Computed properties of Na2Li2IrO4 (C2/m)

The starting structure is a calculated one from the Alexandria database (agm004557657).

Method
Structure relaxed by r2SCAN in our DFT code. Relaxed separately: PBEsol (our DFT code) and the machine-learned potential MACE-MPA-0.

Computing times, on virtual CPUs of a shared AMD EPYC server
Method | k-points | One run
r2SCAN (our DFT code) | 9×9×9 | 3.1 min on 2 CPUs
r2SCAN (VASP) | 9×9×9 | not given
PBEsol (our DFT code) | 9×9×9 | 1.8 min on 1 CPU
r2SCAN+rVV10 (our DFT code) | 9×9×9 | 60 s on 2 CPUs
mTASK (VASP) | 9×9×9 | not given
HSE06 (VASP) | 5×5×5 | not given
MACE-MPA-0 | n/a | under 1 s on 1 CPU
One run is the wall time to compute the 9-atom cell from scratch, at fixed geometry with those k-points, plus any analysis of its bands, orbitals and charges, which differs between methods.

Bulk Na2Li2IrO4 was computed with parallel spins. At its relaxed geometry under PBEsol, the lower of two antiparallel starts ends within 15 meV per magnetic atom, so the true order is left open.

Properties
Formation energy (eV/atom): r2SCAN gives −1.561, PBEsol gives −1.438, MACE-MPA-0 gives −1.514
Spin moment per atom (μB): r2SCAN gives 0.11, PBEsol gives 0.11
Volume per atom (Å³): r2SCAN gives 11.13, PBEsol gives 11.17, MACE-MPA-0 gives 11.84
Bulk modulus (GPa): PBEsol gives 75, MACE-MPA-0 gives 59
Shear modulus (GPa): PBEsol gives 40, MACE-MPA-0 gives 31
Debye temperature from elasticity (K): PBEsol gives 411, MACE-MPA-0 gives 363

It has no band gap in r2SCAN. The hybrid HSE06 in our DFT code has no result, as its electronic state failed the program's own checks. The hybrid HISS in our DFT code has no result, as its electronic state failed the program's own checks.

Stability
At 0 K, PBEsol finds no imaginary vibration at the zone centre.

Structure
The crystal is monoclinic, C2/m (No. 12), with a = 10.458 Å, b = 3.195 Å, c = 7.616 Å, β = 128.1°. Its sites are Li 4i (0.3405, 0, 0.626); O 4i (0.2211, 0, 0.307), 4i (0.4384, 0, 0.103); Na 4i (0.1689, 0, 0.786); Ir 2a (0, 0, 0).